Monoclinic InP3N4 from first principles

This crystal was derived from AlB3N4 (Cm; itself made from BN by substitution) by replacing Al by In, then replacing B by P.

PBEsol: plane-wave DFT (VASP), gave the structure
SevenNet-0: machine-learned potential, relaxed for itself
r2SCAN: meta-GGA DFT (VASP), relaxed for itself
r2SCAN-L: meta-GGA DFT (VASP), relaxed for itself

Computing times, on virtual CPUs of a shared AMD EPYC server
Method | k-points | One run
PBEsol (VASP) | 13×13×4 | 2.4 min on 2 CPUs
r2SCAN (VASP) | 13×13×4 | 3.6 min on 6 CPUs
r2SCAN-L (VASP) | 13×13×4 | 2.8 min on 12 CPUs
HSE06 (VASP) | 7×7×2 | 16 min on 16 CPUs
SevenNet-0 | n/a | under 1 s on 1 CPU
One run is the wall time to compute the 8-atom cell from scratch, at fixed geometry with those k-points, plus any analysis of its bands, orbitals and charges, which differs between methods.

An atom moved by 1.6 Å as the cell relaxed, so its bonds may not be those that it was built with. A machine-learned potential finds that this structure, once disturbed, distorts and gains at least 68 meV per atom. The formation energy's elemental references include orthorhombic P. r2SCAN-L is an orbital-free form of r2SCAN, which takes the density's Laplacian in place of the kinetic energy density. The density of states is a broadened average over interpolated bands, and can be 20% or more from the value at the Fermi level itself.

Property | PBEsol | SevenNet-0 | r2SCAN | r2SCAN-L
Formation energy (eV/atom) | 0.115 | 0.007 | 0.126 | 0.213
Volume per atom (Å³) | 13.42 | 13.09 | 14.69 | 14.83
Bulk modulus (GPa) | n/a | 72 | n/a | n/a
Density of states at E_F (states/eV per atom) | 0.23 | n/a | 0.13 | 0.10

It has no band gap in PBEsol.

At 0 K, SevenNet-0 finds it unstable, with imaginary vibration in a supercell of 32 atoms (down to 123i cm⁻¹). In PBEsol it is unstable against its elements.

{"space_group": "Cm (No. 8)", "abc_angstrom": [7.976, 2.745, 10.387], "angles": [90, 109.21, 90], "sites": [["P", "2a", 0.9358, 0, 0.9707], ["P", "2a", 0.3928, 0, 0.2206], ["P", "2a", 0.67, 0, 0.8256], ["N", "2a", 0.9599, 0, 0.1309], ["N", "2a", 0.5255, 0, 0.3742], ["N", "2a", 0.1236, 0, 0.7352], ["N", "2a", 0.5459, 0, 0.9325], ["In", "2a", 0.852, 0, 0.478]]}